Trigonal K10Au2AsP3 from first principles

This crystal was built from K5AuAs2 (P63/mmc) by replacing 75% of the As by P in an ordered pattern.

How was it computed?
Structure relaxed by PBEsol in the program GPAW. Also run on that structure: the hybrid HSE06+D3(BJ) (VASP). Relaxed separately: the machine-learned potential PET-OMAD-S.

Computing times, on virtual CPUs of a shared server
Method | k-points | One run
PBEsol (GPAW) | 5×5×2 | 5.3 min on 2 CPUs
HSE06+D3(BJ) (VASP) | 3×3×1 | not given
PET-OMAD-S | n/a | 1.2 s on 1 CPU
One run is the wall time to compute the 16-atom cell from scratch, at fixed geometry with those k-points, plus any analysis of its bands, orbitals and charges, which differs between methods.

The formation energy's elemental references include orthorhombic P.

Where are the atoms?
Trigonal, P3m1 (No. 156), with a = 5.619 Å, c = 18.745 Å
K 1b (1/3, 2/3, 0.5501), 1c (2/3, 1/3, 0.0453), 1c (2/3, 1/3, 0.4516), 1b (1/3, 2/3, 0.9485), 1a (0, 0, 0.1475), 1a (0, 0, 0.6440), 1a (0, 0, 0.8534), 1a (0, 0, 0.3568), 1b (1/3, 2/3, 0.7488), 1c (2/3, 1/3, 0.2452)
As 1b (1/3, 2/3, 0.1225)
P 1c (2/3, 1/3, 0.6219), 1b (1/3, 2/3, 0.3825), 1c (2/3, 1/3, 0.8764)
Au 1c (2/3, 1/3, 0.7491), 1b (1/3, 2/3, 0.2564)

What does the calculation predict?
Method | Band gap (eV) | Formation energy (eV/atom) | Volume per atom (Å³) | Harmonic-mean electron mass (m_e)
PBEsol | 0.51 | −0.390 | 32.03 | 0.269
HSE06+D3(BJ) | 1.19 | n/a | n/a | n/a
PET-OMAD-S | n/a | −0.387 | 32.12 | n/a

In PBEsol the gap is indirect; the valence edge is mainly P p and Au d; the conduction edge is mainly Au d, P s and K s. RevPBE in the program VASP disagrees on the volume per atom, giving 35.48 Å³.

What is known of its stability?
At 0 K, PET-OMAD-S finds a vibration that is very soft or unstable.